Relaxed structures: NaBeAs

In NaBeAs, one Na atom in 8 was replaced by Zn, Sr or Pb. All runs used one cell of 24 atoms, in which the atoms and the lattice relaxed.

NaBeAs (P63/mmc), relaxed in r2SCANh (VASP):
{"group": "P6_3/mmc", "cell": {"a": 3.809, "c": 8.867}, "sites": [["As", "2d", "1/3", "2/3", 0.75], ["Be", "2c", "1/3", "2/3", 0.25], ["Na", "2a", 0, 0, 0]]}

Zn substituting for Na in NaBeAs (P63/mmc), 1 in 8, relaxed in r2SCAN (our DFT code):
{"group": "P-3m1", "cell": {"a": 7.61, "c": 8.788}, "sites": [["As", "2d", "1/3", "2/3", 0.7565], ["As", "6i", 0.1664, 0.3328, 0.2466], ["Be", "2d", "1/3", "2/3", 0.2461], ["Be", "6i", 0.166, 0.332, 0.7583], ["Na", "1b", 0, 0, 0.5], ["Na", "3e", 0, 0.5, 0], ["Na", "3f", 0, 0.5, 0.5], ["Zn", "1a", 0, 0, 0]]}

Zn substituting for Na in NaBeAs (P63/mmc), 1 in 8, relaxed in PBEsol (our DFT code):
{"group": "P-3m1", "cell": {"a": 7.588, "c": 8.722}, "sites": [["As", "2d", "1/3", "2/3", 0.7571], ["As", "6i", 0.1663, 0.3325, 0.2452], ["Be", "2d", "1/3", "2/3", 0.2448], ["Be", "6i", 0.1659, 0.3318, 0.7603], ["Na", "1b", 0, 0, 0.5], ["Na", "3e", 0, 0.5, 0], ["Na", "3f", 0, 0.5, 0.5], ["Zn", "1a", 0, 0, 0]]}

Zn substituting for Na in NaBeAs (P63/mmc), 1 in 8, relaxed in HSE06 (VASP):
{"group": "P-3m1", "cell": {"a": 7.594, "c": 8.86}, "sites": [["As", "2d", "1/3", "2/3", 0.7565], ["As", "6i", 0.1663, 0.3327, 0.2464], ["Be", "2d", "1/3", "2/3", 0.246], ["Be", "6i", 0.1661, 0.3323, 0.7582], ["Na", "1b", 0, 0, 0.5], ["Na", "3e", 0, 0.5, 0], ["Na", "3f", 0, 0.5, 0.5], ["Zn", "1a", 0, 0, 0]]}

Sr substituting for Na in NaBeAs (P63/mmc), 1 in 8, relaxed in r2SCAN (our DFT code):
{"group": "P-3m1", "cell": {"a": 7.652, "c": 9.008}, "sites": [["As", "2d", "1/3", "2/3", 0.7486], ["As", "6i", 0.1671, 0.3341, 0.2523], ["Be", "2d", "1/3", "2/3", 0.2503], ["Be", "6i", 0.1684, 0.3368, 0.746], ["Na", "1b", 0, 0, 0.5], ["Na", "3e", 0, 0.5, 0], ["Na", "3f", 0, 0.5, 0.5], ["Sr", "1a", 0, 0, 0]]}

Sr substituting for Na in NaBeAs (P63/mmc), 1 in 8, relaxed in PBEsol (our DFT code):
{"group": "P-3m1", "cell": {"a": 7.626, "c": 8.96}, "sites": [["As", "2d", "1/3", "2/3", 0.7488], ["As", "6i", 0.167, 0.334, 0.2516], ["Be", "2d", "1/3", "2/3", 0.2494], ["Be", "6i", 0.1682, 0.3364, 0.7466], ["Na", "1b", 0, 0, 0.5], ["Na", "3e", 0, 0.5, 0], ["Na", "3f", 0, 0.5, 0.5], ["Sr", "1a", 0, 0, 0]]}

Sr substituting for Na in NaBeAs (P63/mmc), 1 in 8, relaxed in HSE06 (VASP):
{"group": "P-3m1", "cell": {"a": 7.634, "c": 9.068}, "sites": [["As", "2d", "1/3", "2/3", 0.7487], ["As", "6i", 0.167, 0.334, 0.2518], ["Be", "2d", "1/3", "2/3", 0.2493], ["Be", "6i", 0.1683, 0.3365, 0.7461], ["Na", "1b", 0, 0, 0.5], ["Na", "3e", 0, 0.5, 0], ["Na", "3f", 0, 0.5, 0.5], ["Sr", "1a", 0, 0, 0]]}

Pb substituting for Na in NaBeAs (P63/mmc), 1 in 8, spin-polarized, relaxed in r2SCAN (our DFT code):
{"group": "P-3m1", "cell": {"a": 7.633, "c": 9.07}, "sites": [["As", "2d", "1/3", "2/3", 0.7564], ["As", "6i", 0.1674, 0.3348, 0.2584], ["Be", "2d", "1/3", "2/3", 0.2543], ["Be", "6i", 0.167, 0.334, 0.7483], ["Na", "1b", 0, 0, 0.5], ["Na", "3e", 0, 0.5, 0], ["Na", "3f", 0, 0.5, 0.5], ["Pb", "1a", 0, 0, 0]]}

Pb substituting for Na in NaBeAs (P63/mmc), 1 in 8, spin-polarized, relaxed in PBEsol (our DFT code):
{"group": "P-3m1", "cell": {"a": 7.611, "c": 8.993}, "sites": [["As", "2d", "1/3", "2/3", 0.7557], ["As", "6i", 0.1673, 0.3346, 0.2567], ["Be", "2d", "1/3", "2/3", 0.2528], ["Be", "6i", 0.1669, 0.3338, 0.7496], ["Na", "1b", 0, 0, 0.5], ["Na", "3e", 0, 0.5, 0], ["Na", "3f", 0, 0.5, 0.5], ["Pb", "1a", 0, 0, 0]]}

Pb substituting for Na in NaBeAs (P63/mmc), 1 in 8, spin-polarized, relaxed in r2SCANh (VASP) (doubtful):
{"group": "P-3m1", "cell": {"a": 7.621, "c": 9.043}, "sites": [["As", "2d", "1/3", "2/3", 0.7566], ["As", "6i", 0.1674, 0.3348, 0.2586], ["Be", "2d", "1/3", "2/3", 0.2544], ["Be", "6i", 0.167, 0.3339, 0.7481], ["Na", "1b", 0, 0, 0.5], ["Na", "3e", 0, 0.5, 0], ["Na", "3f", 0, 0.5, 0.5], ["Pb", "1a", 0, 0, 0]]}

Pb substituting for Na in NaBeAs (P63/mmc), 1 in 8, spin-polarized, relaxed in HSE06 (VASP) (doubtful):
{"group": "P-3m1", "cell": {"a": 7.616, "c": 9.125}, "sites": [["As", "2d", "1/3", "2/3", 0.7562], ["As", "6i", 0.1673, 0.3346, 0.2573], ["Be", "2d", "1/3", "2/3", 0.2536], ["Be", "6i", 0.1669, 0.3339, 0.749], ["Na", "1b", 0, 0, 0.5], ["Na", "3e", 0, 0.5, 0], ["Na", "3f", 0, 0.5, 0.5], ["Pb", "1a", 0, 0, 0]]}
